Monoclinic Sr2Ge4Te5S from first principles

This crystal was built from SrSn2Te3 (Immm) by replacing 16.7% of the Te by S in an ordered pattern, then replacing Sn by Ge.

Our DFT code relaxed the cell in HSE06, with our DFT code's soft PAW datasets, plane waves to 420 eV, Gaussian smearing of 0.02 eV, and energies, forces and stresses corrected to twice the k-points along each axis by r2SCAN's change. A copy was also relaxed with r2SCAN (our DFT code) and the machine-learned potential MACE-MPA-0.

Computing times, on virtual CPUs of a shared AMD EPYC server
Method | k-points | One run
HSE06 (our DFT code) | 2×2×2 | 75 s on 1 CPU
r2SCAN (our DFT code) | 4×3×4 | 93 s on 1 CPU
r2SCAN+rVV10 (VASP) | 4×3×4 | not given
DD-RSH-CAM (VASP) | 2×2×2 | not given
MACE-MPA-0 | n/a | under 1 s on 1 CPU
One run is the wall time to compute the 12-atom cell from scratch, at fixed geometry with those k-points, plus any analysis of its bands, orbitals and charges, which differs between methods. One run of DD-RSH-CAM (VASP) leaves out the run for its permittivity. Semilocal runs correct the energies, forces and stresses of HSE06 (our DFT code) for a coarse k-mesh, and a single run's time leaves them out.

A machine-learned potential finds that this structure, once disturbed, distorts and gains at least 36 meV per atom. Spin-orbit coupling is left out of the properties listed below, though the crystal holds Te. The formation energy's elemental references include the S8 molecule. The HSE06 k-mesh is coarse, which can put its gap about 0.05 eV off.

The crystal is monoclinic, C2/m (No. 12), with a = 7.471 Å, b = 13.207 Å, c = 7.485 Å, β = 109.4°. Its sites are Sr 4i (0.230, 0, 0.265); Ge 8j (0.252, 0.3399, 0.254); S 2c (0, 0, 1/2); Te 2b (0, 1/2, 0), 4h (0, 0.3169, 1/2), 4g (0, 0.1891, 0). Sr has 1 S at 2.84 and 5 Te at 3.26 to 3.29 Å; Ge has 1 S at 3.01 and 5 Te at 2.96 to 3.09 Å.

At 0 K, HSE06 finds it unstable, with imaginary vibration at the zone centre (down to 130i cm⁻¹).

Property | HSE06 | r2SCAN | MACE-MPA-0
Band gap (eV) | 1.23 | 0.98 | n/a
Formation energy (eV/atom) | −0.611 | −0.623 | −0.598
Volume per atom (Å³) | 29.03 | 29.31 | 29.53
Harmonic-mean hole mass (m_e) | n/a | 0.15 | n/a
Highest TO phonon at Γ (cm⁻¹) | 281 | 281 | 258

mBEEF in the program VASP has no result, as its relaxation didn't settle in 14 steps.